La2Ni2O7 (Fd-3m)

This crystal was derived from Y2Ni2O7 (Fd-3m) by replacing Y by La.

Method
HSE06: hybrid DFT (our DFT code), gave the structure
r2SCAN: meta-GGA DFT (our DFT code), relaxed for itself
LDA+U: plane-wave DFT (VASP; U = 5.3 eV on Ni d), relaxed for itself
PET-OMAD-S: machine-learned potential, relaxed for itself

Computing times, on virtual CPUs of a shared AMD EPYC server
Method | k-points | One run
HSE06 (our DFT code) | 4×4×4 | 71 s on 4 CPUs
r2SCAN (our DFT code) | 4×4×4 | 32 s on 1 CPU
LDA+U (VASP) | 4×4×4 | not given
HISS (our DFT code) | 3×3×3 | 73 s on 2 CPUs
PET-OMAD-S | n/a | under 1 s on 1 CPU
One run is the wall time to compute the 22-atom cell from scratch, at fixed geometry with those k-points, plus any analysis of its bands, orbitals and charges, which differs between methods. Semilocal runs correct the energies, forces and stresses of HISS (our DFT code) for a coarse k-mesh, and a single run's time leaves them out.

The properties listed below are for a state with no moment on Ni.

Structure
The crystal is cubic, Fd-3m (No. 227, origin choice 1), with a = 10.164 Å. Its sites are O 8a (0, 0, 0), 48f (0, 0, 0.3034); Ni 16d (0.1250, 0.1250, 0.6250); La 16c (0.1250, 0.1250, 0.1250). La has 8 O at 2.20 to 2.55 Å; Ni has 6 O at 1.94 Å.

Stability
At 0 K, PBEsol in our DFT code finds it unstable, with imaginary vibration at the zone centre (down to 35i cm⁻¹), though the hybrid HISS in our DFT code finds no imaginary vibration at the zone centre.

Properties
Property | HSE06 | r2SCAN | LDA+U | PET-OMAD-S
Band gap (eV) | 1.40 | 0.46 | 0.32 | n/a
Formation energy (eV/atom) | −1.856 | −2.062 | n/a | n/a
Volume per atom (Å³) | 11.93 | 12.10 | 11.46 | 12.13
Bulk modulus (GPa) | 184 | 178 | n/a | 139
Harmonic-mean electron mass (m_e) | n/a | 1.018 | n/a | n/a
Harmonic-mean hole mass (m_e) | n/a | 2.21 | n/a | n/a
Shear modulus (GPa) | 90 | 80 | n/a | 44
Debye temperature from elasticity (K) | 543 | 517 | n/a | 386

In HSE06 the gap is direct. The hybrid HISS in our DFT code disagrees on the harmonic-mean hole mass, giving 0.79 m_e.